Relaxed structures: RbCl

One point defect at a time was put into RbCl: Cl vacancy; Cl interstitial; Rb interstitial. The perfect cell has 32 atoms. Its lattice was held, and the atoms relaxed.

A neutral Cl vacancy in RbCl (Fm-3m), 32-atom cell, spin-polarized, relaxed in PBEsol (VASP):
{"group": "Im-3m", "cell": {"a": 13.088}, "sites": [["Cl", "6b", 0, 0, 0.5], ["Cl", "24h", 0, 0.2502, 0.2502], ["Rb", "8c", 0.25, 0.25, 0.25], ["Rb", "12d", 0, 0.25, 0.5], ["Rb", "12e", 0, 0, 0.2526]]}

A neutral Cl interstitial in RbCl (Fm-3m), 32-atom cell, spin-polarized, relaxed in PBEsol (VASP):
{"group": "I-43m", "cell": {"a": 13.088}, "sites": [["Cl", "2a", 0, 0, 0], ["Cl", "8c", 0.1378, 0.1378, 0.1378], ["Cl", "24g", 0.1233, 0.3754, 0.3754], ["Rb", "8c", 0.1331, 0.1331, 0.8669], ["Rb", "24g", 0.1212, 0.375, 0.625]]}

A neutral Rb interstitial in RbCl (Fm-3m), 32-atom cell, spin-polarized, relaxed in PBEsol (VASP):
{"group": "I-43m", "cell": {"a": 13.088}, "sites": [["Cl", "8c", 0.1309, 0.1309, 0.1309], ["Cl", "24g", 0.1166, 0.3718, 0.3718], ["Rb", "2a", 0, 0, 0], ["Rb", "8c", 0.1488, 0.1488, 0.8512], ["Rb", "24g", 0.1209, 0.1209, 0.3749]]}
